Relaxed structures: MgZnSnO4

Biaxial strain was applied to MgZnSnO4 in the (001) plane. Positive strain is tensile. Indices refer to the conventional cell of the ordered crystal (Imma). The atoms and the rest of the lattice relaxed, so that the only stress is the imposed one.

MgZnSnO4 (Imma), +1% biaxial strain in the (001) plane, relaxed in PBEsol (VASP):
{"group": "Imma", "cell": {"a": 6.114, "b": 6.301, "c": 8.591}, "sites": [["Mg", "4e", 0, 0.25, 0.6368], ["O", "8h", 0, 0.0178, 0.2373], ["O", "8i", 0.2309, 0.25, 0.9989], ["Sn", "4a", 0, 0, 0], ["Zn", "4c", 0.25, 0.25, 0.25]]}

MgZnSnO4 (Imma), +2% biaxial strain in the (001) plane, relaxed in PBEsol (VASP):
{"group": "Imma", "cell": {"a": 6.174, "b": 6.363, "c": 8.476}, "sites": [["Mg", "4e", 0, 0.25, 0.6355], ["O", "8h", 0, 0.0191, 0.2399], ["O", "8i", 0.2281, 0.25, 0.9978], ["Sn", "4a", 0, 0, 0], ["Zn", "4c", 0.25, 0.25, 0.25]]}

MgZnSnO4 (Imma), +3% biaxial strain in the (001) plane, relaxed in PBEsol (VASP):
{"group": "Imma", "cell": {"a": 6.235, "b": 6.425, "c": 8.36}, "sites": [["Mg", "4e", 0, 0.25, 0.634], ["O", "8h", 0, 0.0202, 0.2427], ["O", "8i", 0.2255, 0.25, 0.9966], ["Sn", "4a", 0, 0, 0], ["Zn", "4c", 0.25, 0.25, 0.25]]}

MgZnSnO4 (Imma), +3% biaxial strain in the (001) plane, other dimensions held, relaxed in PBEsol (VASP):
{"group": "Imma", "cell": {"a": 6.235, "b": 6.425, "c": 8.703}, "sites": [["Mg", "4e", 0, 0.25, 0.6373], ["O", "8h", 0, 0.0187, 0.2357], ["O", "8i", 0.228, 0.25, 0.9987], ["Sn", "4a", 0, 0, 0], ["Zn", "4c", 0.25, 0.25, 0.25]]}
